Relaxed structures: NiCu

Biaxial strain was applied to NiCu in the (001) plane. Positive strain is tensile. The atoms and the rest of the lattice relaxed, so that the only stress is the imposed one.

NiCu (I41/amd), +0.75% biaxial strain in the (001) plane, relaxed in PBE (Quantum ESPRESSO) (doubtful):
{"group": "I4_1/amd", "origin": 2, "cell": {"a": 3.602, "c": 6.998}, "sites": [["Cu", "4a", 0, 0.25, 0.875], ["Ni", "4b", 0, 0.25, 0.375]]}

NiCu (I41/amd), +1.5% biaxial strain in the (001) plane, relaxed in PBE (Quantum ESPRESSO) (doubtful):
{"group": "I4_1/amd", "origin": 2, "cell": {"a": 3.628, "c": 6.931}, "sites": [["Cu", "4a", 0, 0.25, 0.875], ["Ni", "4b", 0, 0.25, 0.375]]}

NiCu (I41/amd), +2.25% biaxial strain in the (001) plane, relaxed in PBE (Quantum ESPRESSO) (doubtful):
{"group": "I4_1/amd", "origin": 2, "cell": {"a": 3.655, "c": 6.854}, "sites": [["Cu", "4a", 0, 0.25, 0.875], ["Ni", "4b", 0, 0.25, 0.375]]}

NiCu (I41/amd), +2.25% biaxial strain in the (001) plane, other dimensions held, relaxed in PBE (Quantum ESPRESSO) (doubtful):
{"group": "I4_1/amd", "origin": 2, "cell": {"a": 3.655, "c": 7.07}, "sites": [["Cu", "4a", 0, 0.25, 0.875], ["Ni", "4b", 0, 0.25, 0.375]]}
